Crystal record: Ni6Cu3Sn2Sb (P-3m1)

The starting structure is that of Ni2CuSn (Fm-3m), with 1/3 of the Sn replaced by Sb in one ordered arrangement.

We optimised the atoms and lattice with plane-wave r2SCAN in our DFT code, keeping the symmetry. We then ran the hybrid HSE06 (our DFT code) on the result. For comparison we relaxed it with PBEsol (our DFT code) and the machine-learned potential PET-OMat-S.

Computing times, on virtual CPUs of a shared AMD EPYC server
Method | k-points | One run
r2SCAN (our DFT code) | 8×8×3 | 53 s on 1 CPU
r2SCAN (VASP) | 8×8×3 | not given
PBEsol (our DFT code) | 8×8×3 | 39 s on 1 CPU
r2SCAN+rVV10 (our DFT code) | 8×8×3 | 59 s on 2 CPUs
HSE06 (our DFT code) | 8×8×3 | 62 s on 8 CPUs
PET-OMat-S | n/a | under 1 s on 1 CPU
PBEsol+DMFT (w2dynamics) | 10×10×4 | not given
One run is the wall time to compute the 12-atom cell from scratch, at fixed geometry with those k-points, plus any analysis of its bands, orbitals and charges, which differs between methods. DMFT's k-points and times are for primitive cells, which can have fewer atoms, and one run covers its bands and all the iterations of its loop.

The properties listed below are for a state with no moment on Ni. HSE06 tends to make a metal's bands too wide and its moments too large, so a GGA is often nearer to measurement. The density of states is a broadened average over interpolated bands, and can be 20% or more from the value at the Fermi level itself.

The crystal is trigonal (P-3m1). Its primitive cell in POSCAR format:
Ni6Cu3Sn2Sb
1.0
2.0943 -3.6274 0
2.0943 3.6274 0
0 0 10.2407
Ni Cu Sn Sb
6 3 2 1
Direct
0.6667 0.3333 0.5803
0.3333 0.6667 0.4197
0 0 0.2519
0.6667 0.3333 0.0821
0.3333 0.6667 0.9179
0 0 0.7481
0.3333 0.6667 0.6711
0.6667 0.3333 0.3289
0 0 0
0.3333 0.6667 0.167
0.6667 0.3333 0.833
0 0 0.5

Property | r2SCAN | HSE06 | PBEsol | PET-OMat-S
Formation energy (eV/atom) | −0.085 | n/a | −0.152 | −0.123
Volume per atom (Å³) | 12.97 | n/a | 12.83 | 13.31
Bulk modulus (GPa) | n/a | n/a | 173 | n/a
Density of states within 0.4 eV of E_F (states/eV per atom) | 0.53 | 0.36 | 0.55 | n/a
Highest phonon at Γ (cm⁻¹) | n/a | n/a | 230 | 218

It has no band gap in r2SCAN, and the states at the Fermi level are mainly Ni d. It has none in HSE06 either. Dynamical mean-field theory (PBEsol+DMFT in w2dynamics; U = 8.5 eV and J = 0.93 eV on Ni d; a static U of 2 eV on Sb p) describes the paramagnet at 600 K. Such results depend on U and J, and some true Mott insulators stay metals. The paramagnet is a Fermi liquid. It has a mass enhancement of 1.3 and no large unscreened d moment.

At 0 K, PBEsol finds no imaginary vibration at the zone centre, though PET-OMat-S finds almost no stiffness against one strain.